Orthorhombic Mo2CSi from first principles

The starting structure is that of TiSi (Pnma), with Ti replaced by Mo and half of the Si replaced by C in one ordered arrangement.

The geometry is from r2SCAN (VASP, 520 eV cutoff) under symmetry constraints. Values from PBEsol (Quantum ESPRESSO) and the machine-learned potential SevenNet-0 follow a separate relaxation.

Computing times, on virtual CPUs of a shared AMD EPYC server
Method | k-points | One run
r2SCAN (VASP) | 12×6×7 | not given
r2SCAN (GPAW) | 12×6×7 | 3.5 min on 8 CPUs
PBEsol (Quantum ESPRESSO) | 12×6×7 | not given
SevenNet-0 | n/a | under 1 s on 1 CPU
One run is the wall time to compute the 8-atom cell from scratch, at fixed geometry with those k-points, plus any analysis of its bands, orbitals and charges, which differs between methods.

The formation energy's elemental references include diamond-cubic C. The density of states is a broadened average over interpolated bands, and can be 20% or more from the value at the Fermi level itself.

Orthorhombic, Pmn21 (No. 31), with a = 3.010 Å, b = 6.591 Å, c = 5.205 Å
C 2a (0, 0.669, 0.757)
Si 2a (0, 0.199, 0.820)
Mo 2a (0, 0.118, 0.323), 2a (0, 0.520, 0.100)

Property | Method and value
Formation energy (eV/atom) | r2SCAN gives −0.097, PBEsol gives −0.163, SevenNet-0 gives −0.202
Volume per atom (Å³) | r2SCAN gives 12.91, PBEsol gives 12.60, SevenNet-0 gives 12.93
Bulk modulus (GPa) | SevenNet-0 gives 207
Density of states at E_F (states/eV per atom) | r2SCAN gives 0.54, PBEsol gives 0.59

It has no band gap in r2SCAN, and the states at the Fermi level are mainly Mo d.

At 0 K, SevenNet-0 finds no imaginary vibration in a supercell of 32 atoms.